Tetragonal MgZrCd from first principles

This crystal was built from MgZrAg (P4/nmm) by replacing Ag by Zn, then replacing Zn by Cd.

Method
r2SCAN: meta-GGA DFT (our DFT code), gave the structure
HSE06: hybrid DFT (our DFT code), relaxed for itself
PBEsol: plane-wave DFT (our DFT code), relaxed for itself
PET-MAD-S 1.6: machine-learned potential, relaxed for itself

Computing times, on virtual CPUs of a shared AMD EPYC server
Method | k-points | One run
r2SCAN (our DFT code) | 12×12×3 | 38 s on 1 CPU
r2SCAN (VASP) | 12×12×3 | not given
PBEsol (our DFT code) | 12×12×3 | 22 s on 1 CPU
rSCAN (VASP) | 12×12×3 | not given
HSE06 (our DFT code) | 10×10×3 | 54 s on 6 CPUs
PET-MAD-S 1.6 | n/a | under 1 s on 1 CPU
One run is the wall time to compute the 6-atom cell from scratch, at fixed geometry with those k-points, plus any analysis of its bands, orbitals and charges, which differs between methods.

HSE06 tends to make a metal's bands too wide and its moments too large, so a GGA is often nearer to measurement. The density of states is a broadened average over interpolated bands, and can be 20% or more from the value at the Fermi level itself.

Structure
The crystal is tetragonal (P4/nmm). Its primitive cell in JSON:
{"lattice_angstrom": [[3.2036, 0.0, 0.0], [0.0, 3.2036, 0.0], [0.0, 0.0, 12.6743]], "species": ["Mg", "Mg", "Zr", "Zr", "Cd", "Cd"], "fractional": [[0.5, 0.0, 0.0857], [0.0, 0.5, 0.9143], [0.5, 0.0, 0.4114], [0.0, 0.5, 0.5886], [0.5, 0.0, 0.7615], [0.0, 0.5, 0.2385]]}

Properties
Property | r2SCAN | HSE06 | PBEsol | PET-MAD-S 1.6
Formation energy (eV/atom) | −0.120 | −0.109 | −0.121 | −0.106
Volume per atom (Å³) | 21.68 | 21.87 | 21.11 | 21.78
Bulk modulus (GPa) | 66 | 63 | 67 | 60
Density of states at E_F (states/eV per atom) | 0.55 | 0.49 | 0.59 | n/a
Shear modulus (GPa) | 37 | 33 | n/a | 19
Debye temperature from elasticity (K) | 299 | 284 | n/a | 216
Highest phonon at Γ (cm⁻¹) | n/a | 225 | 229 | 230

It has no band gap in r2SCAN, and the states at the Fermi level are mainly Zr d. It has none in HSE06 either.

Stability
At 0 K, PBEsol finds no imaginary vibration at the zone centre.